Monoclinic Rb3NaAu2Sb2 from first principles

Rb3NaAu2Sb2 was modelled from K3NaAu2Sb2 (Pm) by replacing K by Rb.

The geometry is from PBEsol (VASP, 450 eV cutoff) under symmetry constraints. Single-point runs followed with the hybrid HSE06 (VASP) and v2-sregTM (VASP). Values from the machine-learned potential SevenNet-0 follow a separate relaxation.

Computing times, on virtual CPUs of a shared Intel Xeon server
Method | k-points | One run
PBEsol (VASP) | 5×4×4 | not given
v2-sregTM (VASP) | 5×4×4 | not given
r2SCAN (GPAW) | 5×4×4 | 12 min on 8 CPUs
DSH (VASP) | 3×2×2 | not given
HSE06 (VASP) | 3×3×3 | not given
SevenNet-0 | n/a | under 1 s on 1 CPU
One run is the wall time to compute the 8-atom cell from scratch, at fixed geometry with those k-points, plus any analysis of its bands, orbitals and charges, which differs between methods. One run of DSH (VASP) leaves out the run for its permittivity. Semilocal runs correct the energies, forces and stresses of HSE06 (VASP) for a coarse k-mesh, and a single run's time leaves them out.

Spin-orbit coupling is left out of the properties listed below, though the crystal holds Sb. v2-sregTM is a simplified and regularised form of Tao and Mo's meta-GGA. v2-sregTM typically makes a semiconductor's gap 0.9 eV too narrow. The HSE06 k-mesh is coarse, which can put its gap about 0.05 eV off.

The crystal is monoclinic (Pm). Its primitive cell in JSON:
{"lattice_angstrom": [[6.333, 0.0, -0.1266], [0.0, 6.461, 0.0], [-1.8984, 0.0, 6.6322]], "species": ["Na", "Rb", "Rb", "Rb", "Sb", "Sb", "Au", "Au"], "fractional": [[0.6872, 0.5, 0.6301], [0.9873, 0.0, 0.003], [0.3561, 0.0, 0.6839], [0.0501, 0.5, 0.3186], [0.7781, 0.0, 0.4466], [0.2919, 0.5, 0.8859], [0.5161, 0.2497, 0.1782], [0.5161, 0.7503, 0.1782]]}

At 0 K, PBEsol finds no imaginary vibration at the zone centre, though SevenNet-0 finds it unstable against strain.

Property | Method and value
Band gap (eV) | PBEsol gives 0.77, HSE06 gives 1.29, v2-sregTM gives 0.91
Formation energy (eV/atom) | PBEsol gives −0.426, SevenNet-0 gives −0.496
Volume per atom (Å³) | PBEsol gives 33.73, SevenNet-0 gives 36.08
Bulk modulus (GPa) | PBEsol gives 18
Harmonic-mean electron mass (m_e) | PBEsol gives 0.329, HSE06 gives 0.312, v2-sregTM gives 0.342
Harmonic-mean hole mass (m_e) | PBEsol gives 1.21, HSE06 gives 1.28

In PBEsol the gap is indirect; the valence edge is mainly Sb p and Au d.